Relaxed structures: HgInGaTe4

In HgInGaTe4, one In atom in 5 was replaced by Si, Ge or Cd. All runs used one cell of 35 atoms, in which the atoms and the lattice relaxed.

HgInGaTe4 (I-4), relaxed in r2SCAN:
{"group": "I-4", "cell": {"a": 6.356, "c": 12.084}, "sites": [["Ga", "2d", 0, 0.5, 0.75], ["Hg", "2a", 0, 0, 0], ["In", "2b", 0, 0, 0.5], ["Te", "8g", 0.2413, 0.7459, 0.3574]]}

Si substituting for In in HgInGaTe4 (I-4), 1 in 5, relaxed in r2SCAN:
{"group": "I-4", "cell": {"a": 14.17, "c": 12.031}, "sites": [["Ga", "2c", 0, 0.5, 0.25], ["Ga", "8g", 0.1045, 0.1934, 0.7469], ["Hg", "2a", 0, 0, 0], ["Hg", "8g", 0.1044, 0.6945, 0.499], ["In", "8g", 0.0983, 0.7006, 0.9977], ["Si", "2b", 0, 0, 0.5], ["Te", "8g", 0.041, 0.8454, 0.1438], ["Te", "8g", 0.0463, 0.8618, 0.6284], ["Te", "8g", 0.0483, 0.3485, 0.849], ["Te", "8g", 0.0527, 0.3476, 0.3594], ["Te", "8g", 0.2422, 0.2448, 0.1466]]}

Si substituting for In in HgInGaTe4 (I-4), 1 in 5, relaxed in PBE:
{"group": "I-4", "cell": {"a": 14.285, "c": 12.162}, "sites": [["Ga", "2c", 0, 0.5, 0.25], ["Ga", "8g", 0.1051, 0.1934, 0.7471], ["Hg", "2a", 0, 0, 0], ["Hg", "8g", 0.1038, 0.695, 0.4987], ["In", "8g", 0.098, 0.7004, 0.9976], ["Si", "2b", 0, 0, 0.5], ["Te", "8g", 0.0398, 0.8451, 0.1446], ["Te", "8g", 0.0466, 0.8627, 0.6288], ["Te", "8g", 0.0486, 0.3496, 0.8481], ["Te", "8g", 0.0531, 0.3465, 0.3583], ["Te", "8g", 0.2411, 0.2445, 0.1471]]}

Ge substituting for In in HgInGaTe4 (I-4), 1 in 5, relaxed in r2SCAN:
{"group": "I-4", "cell": {"a": 14.181, "c": 12.064}, "sites": [["Ga", "2c", 0, 0.5, 0.25], ["Ga", "8g", 0.1017, 0.1982, 0.7492], ["Ge", "2b", 0, 0, 0.5], ["Hg", "2a", 0, 0, 0], ["Hg", "8g", 0.102, 0.6992, 0.4988], ["In", "8g", 0.0992, 0.7002, 0.9992], ["Te", "8g", 0.0447, 0.8468, 0.1432], ["Te", "8g", 0.0484, 0.3521, 0.8553], ["Te", "8g", 0.0506, 0.856, 0.6379], ["Te", "8g", 0.0529, 0.3468, 0.358], ["Te", "8g", 0.2442, 0.2454, 0.1452]]}

Ge substituting for In in HgInGaTe4 (I-4), 1 in 5, relaxed in PBE:
{"group": "I-4", "cell": {"a": 14.309, "c": 12.182}, "sites": [["Ga", "2c", 0, 0.5, 0.25], ["Ga", "8g", 0.1021, 0.198, 0.7494], ["Ge", "2b", 0, 0, 0.5], ["Hg", "2a", 0, 0, 0], ["Hg", "8g", 0.1019, 0.699, 0.4986], ["In", "8g", 0.099, 0.7002, 0.9991], ["Te", "8g", 0.0436, 0.8465, 0.1439], ["Te", "8g", 0.0483, 0.3528, 0.8542], ["Te", "8g", 0.051, 0.8566, 0.6383], ["Te", "8g", 0.0532, 0.346, 0.3572], ["Te", "8g", 0.2432, 0.2451, 0.146]]}

Cd substituting for In in HgInGaTe4 (I-4), 1 in 5, relaxed in r2SCAN:
{"group": "I-4", "cell": {"a": 14.151, "c": 12.109}, "sites": [["Cd", "2b", 0, 0, 0.5], ["Ga", "2c", 0, 0.5, 0.25], ["Ga", "8g", 0.098, 0.2019, 0.7501], ["Hg", "2a", 0, 0, 0], ["Hg", "8g", 0.0987, 0.7039, 0.5018], ["In", "8g", 0.1005, 0.7006, 0.0001], ["Te", "8g", 0.0472, 0.3556, 0.8595], ["Te", "8g", 0.0473, 0.8479, 0.1432], ["Te", "8g", 0.053, 0.3456, 0.357], ["Te", "8g", 0.0541, 0.8528, 0.6446], ["Te", "8g", 0.2462, 0.2482, 0.1427]]}

Cd substituting for In in HgInGaTe4 (I-4), 1 in 5, relaxed in PBE:
{"group": "I-4", "cell": {"a": 14.276, "c": 12.231}, "sites": [["Cd", "2b", 0, 0, 0.5], ["Ga", "2c", 0, 0.5, 0.25], ["Ga", "8g", 0.098, 0.2018, 0.7499], ["Hg", "2a", 0, 0, 0], ["Hg", "8g", 0.099, 0.7036, 0.5017], ["In", "8g", 0.1005, 0.7007, 0.0001], ["Te", "8g", 0.0464, 0.8477, 0.144], ["Te", "8g", 0.0469, 0.3564, 0.8587], ["Te", "8g", 0.0532, 0.3448, 0.3564], ["Te", "8g", 0.0549, 0.8531, 0.6448], ["Te", "8g", 0.2453, 0.248, 0.1435]]}
